Relaxed structures: Cd2HgZnTe4

In Cd2HgZnTe4, one Zn atom in 4 was replaced by Mn or In. All runs used one cell of 32 atoms, in which the atoms and the lattice relaxed.

Cd2HgZnTe4 (P-42m), relaxed in SG4 (VASP):
{"group": "P-42m", "cell": {"a": 6.385, "c": 6.395}, "sites": [["Cd", "2f", 0, 0.5, 0.5], ["Hg", "1d", 0.5, 0.5, 0], ["Te", "4n", 0.2387, 0.2387, 0.2399], ["Zn", "1a", 0, 0, 0]]}

Cd2HgZnTe4 (P-42m), relaxed in r2SCAN+rVV10 (our DFT code):
{"group": "P-42m", "cell": {"a": 6.405, "c": 6.414}, "sites": [["Cd", "2f", 0, 0.5, 0.5], ["Hg", "1d", 0.5, 0.5, 0], ["Te", "4n", 0.2386, 0.2386, 0.24], ["Zn", "1a", 0, 0, 0]]}

Mn substituting for Zn in Cd2HgZnTe4 (P-42m), 1 in 4, spin-polarized, relaxed in r2SCAN (our DFT code):
{"group": "I-42m", "cell": {"a": 12.919, "c": 12.932}, "sites": [["Cd", "16j", 0.0004, 0.2512, 0.7488], ["Hg", "8i", 0.2484, 0.2484, 0.4999], ["Mn", "2a", 0, 0, 0], ["Te", "8i", 0.1186, 0.1186, 0.3794], ["Te", "8i", 0.1223, 0.1223, 0.8772], ["Te", "16j", 0.1187, 0.3802, 0.1194], ["Zn", "2b", 0, 0, 0.5], ["Zn", "4c", 0, 0.5, 0]]}

Mn substituting for Zn in Cd2HgZnTe4 (P-42m), 1 in 4, spin-polarized, relaxed in PBEsol (our DFT code):
{"group": "I-42m", "cell": {"a": 12.781, "c": 12.798}, "sites": [["Cd", "16j", 0.0007, 0.2508, 0.7493], ["Hg", "8i", 0.249, 0.249, 0.4994], ["Mn", "2a", 0, 0, 0], ["Te", "8i", 0.1189, 0.1189, 0.3792], ["Te", "8i", 0.1207, 0.1207, 0.8787], ["Te", "16j", 0.1189, 0.38, 0.1197], ["Zn", "2b", 0, 0, 0.5], ["Zn", "4c", 0, 0.5, 0]]}

Mn substituting for Zn in Cd2HgZnTe4 (P-42m), 1 in 4, spin-polarized, relaxed in r2SCAN+rVV10 (our DFT code):
{"group": "I-42m", "cell": {"a": 12.835, "c": 12.854}, "sites": [["Cd", "16j", 0.0004, 0.2512, 0.7488], ["Hg", "8i", 0.2483, 0.2483, 0.5], ["Mn", "2a", 0, 0, 0], ["Te", "8i", 0.1185, 0.1185, 0.3793], ["Te", "8i", 0.1223, 0.1223, 0.8773], ["Te", "16j", 0.1187, 0.3802, 0.1194], ["Zn", "2b", 0, 0, 0.5], ["Zn", "4c", 0, 0.5, 0]]}

In substituting for Zn in Cd2HgZnTe4 (P-42m), 1 in 4, relaxed in r2SCAN (our DFT code):
{"group": "I-42m", "cell": {"a": 13.025, "c": 12.961}, "sites": [["Cd", "16j", 0.0007, 0.2533, 0.2526], ["Hg", "8i", 0.2437, 0.2437, 0.5025], ["In", "2a", 0, 0, 0], ["Te", "8i", 0.1168, 0.1168, 0.3779], ["Te", "8i", 0.1291, 0.1291, 0.8731], ["Te", "16j", 0.118, 0.3806, 0.119], ["Zn", "2b", 0, 0, 0.5], ["Zn", "4c", 0, 0.5, 0]]}

In substituting for Zn in Cd2HgZnTe4 (P-42m), 1 in 4, relaxed in PBEsol (our DFT code):
{"group": "I-42m", "cell": {"a": 12.886, "c": 12.847}, "sites": [["Cd", "16j", 0.0009, 0.2533, 0.2528], ["Hg", "8i", 0.2443, 0.2443, 0.5023], ["In", "2a", 0, 0, 0], ["Te", "8i", 0.1171, 0.1171, 0.3781], ["Te", "8i", 0.1293, 0.1293, 0.8724], ["Te", "16j", 0.1181, 0.3803, 0.1191], ["Zn", "2b", 0, 0, 0.5], ["Zn", "4c", 0, 0.5, 0]]}

In substituting for Zn in Cd2HgZnTe4 (P-42m), 1 in 4, relaxed in SG4 (VASP):
{"group": "I-42m", "cell": {"a": 12.891, "c": 12.848}, "sites": [["Cd", "16j", 0.001, 0.2533, 0.2527], ["Hg", "8i", 0.2441, 0.2441, 0.5025], ["In", "2a", 0, 0, 0], ["Te", "8i", 0.117, 0.117, 0.3781], ["Te", "8i", 0.1292, 0.1292, 0.8728], ["Te", "16j", 0.1181, 0.3805, 0.119], ["Zn", "2b", 0, 0, 0.5], ["Zn", "4c", 0, 0.5, 0]]}

In substituting for Zn in Cd2HgZnTe4 (P-42m), 1 in 4, relaxed in r2SCAN+rVV10 (our DFT code):
{"group": "I-42m", "cell": {"a": 12.942, "c": 12.873}, "sites": [["Cd", "16j", 0.0008, 0.2532, 0.2524], ["Hg", "8i", 0.2433, 0.2433, 0.503], ["In", "2a", 0, 0, 0], ["Te", "8i", 0.1167, 0.1167, 0.3778], ["Te", "8i", 0.1293, 0.1293, 0.8733], ["Te", "16j", 0.118, 0.3807, 0.119], ["Zn", "2b", 0, 0, 0.5], ["Zn", "4c", 0, 0.5, 0]]}
